Relaxed structures: La2H5

One point defect at a time was put into La2H5: H vacancy (12-fold site); H vacancy (14-fold site); La vacancy. The perfect cell has 28 atoms. Its lattice was held, and the atoms relaxed.

A neutral H vacancy (12-fold site) in La2H5 (I41/amd), 28-atom cell, relaxed in PBEsol (VASP):
27
Lattice="-2.7516 -2.7516 -5.6165 -2.7516 -2.7516 5.6165 -5.5033 5.5033 0" pbc="T T T"
La -5.571 0.058 -5.579
H -4.145 -1.382 -4.26
H -6.93 1.531 -4.219
H -5.554 0.049 -2.827
La -5.557 2.804 -2.768
H -4.117 -4.056 -1.404
H -4.127 -1.363 -1.393
H -7 -1.346 -1.403
H -1.526 -1.337 -1.424
H -7.037 1.425 -1.435
H -4.087 1.44 -1.423
La -5.564 0.066 -0.074
La -2.793 -2.708 0.036
H -5.557 2.804 -0.019
H -4.205 -4.144 1.366
H -6.912 -1.256 1.366
H -4.221 -1.269 1.355
H -1.419 -1.232 1.387
H -6.936 1.324 1.397
H -4.193 1.333 1.387
La -5.557 2.803 2.73
La -5.559 -2.701 2.764
H -2.811 -2.699 2.79
La -2.807 0.049 2.815
H -4.238 -1.288 4.223
H -6.829 1.43 4.182
La -2.8 -2.716 5.543

A neutral H vacancy (14-fold site) in La2H5 (I41/amd), 28-atom cell, relaxed in PBEsol (VASP):
{"group": "C222", "cell": {"a": 7.783, "b": 11.233, "c": 7.783}, "sites": [["H", "2c", 0, 0.5, 0.5], ["H", "4k", 0.25, 0.25, 0.2495], ["H", "8l", 0.0081, 0.1232, 0.7459], ["H", "8l", 0.0097, 0.3749, 0.7574], ["H", "8l", 0.2404, 0.1261, 0.5092], ["H", "8l", 0.2484, 0.3776, 0.9914], ["La", "4g", 0, 0.2478, 0], ["La", "4h", 0, 0.2552, 0.5], ["La", "8l", 0.2493, 0.495, 0.2519]]}

A neutral La vacancy in La2H5 (I41/amd), 28-atom cell, relaxed in PBEsol (VASP):
27
Lattice="-2.7516 -2.7516 -5.6165 -2.7516 -2.7516 5.6165 -5.5033 5.5033 0" pbc="T T T"
La -5.522 0.047 -5.54
H -4.11 -1.541 -4.314
H -6.965 1.488 -4.345
H -5.497 -0.236 -2.921
La -5.503 -2.752 -2.787
H -7.027 -1.419 -1.522
H -3.967 -1.448 -1.534
H -9.483 1.419 -1.522
H -7.247 1.109 -1.261
H -1.742 -1.145 -1.249
H -3.761 1.145 -1.249
H -5.503 -2.752 -0.171
La -5.509 0.035 -0.245
La -8.236 2.705 0.077
H -5.503 2.752 0.069
H -4.241 -4.204 1.235
H -6.766 -1.299 1.235
H -4.145 -1.211 1.302
H -1.361 -1.211 1.317
H -4.142 1.211 1.317
H -6.793 1.264 1.271
La -5.503 -2.752 2.61
La -5.503 2.752 2.574
H -2.758 -2.516 2.696
H -4.288 -1.304 4.082
H -6.511 1.643 4.355
La -8.249 2.716 5.371
